Relaxed structures: Au2Ge

In Au2Ge, every Au atom was replaced by Zn or Hg. Each began in the structure of Au2Ge, and the atoms and the lattice relaxed within its symmetry.

Au2Ge (Fd-3m), relaxed in PBEsol:
{"group": "Fd-3m", "origin": 2, "cell": {"a": 7.706}, "sites": [["Au", "16d", 0, 0, 0.5], ["Ge", "8a", 0.125, 0.125, 0.125]]}

Zn2Ge (Fd-3m), unstable to distortion according to a learned potential, relaxed in PBEsol:
{"group": "Fd-3m", "origin": 2, "cell": {"a": 7.286}, "sites": [["Ge", "8a", 0.125, 0.125, 0.125], ["Zn", "16d", 0, 0, 0.5]]}

Hg2Ge (I41/amd), unstable to distortion according to a learned potential, relaxed in PBEsol:
{"group": "I4_1/amd", "origin": 2, "cell": {"a": 5.723, "c": 8.264}, "sites": [["Ge", "4a", 0, 0.25, 0.875], ["Hg", "8d", 0, 0, 0.5]]}

Zn2Ge (Fd-3m), held on the lattice of Au2Ge, relaxed in PBEsol:
{"group": "Fd-3m", "origin": 2, "cell": {"a": 7.705}, "sites": [["Ge", "8a", 0.125, 0.125, 0.125], ["Zn", "16d", 0, 0, 0.5]]}
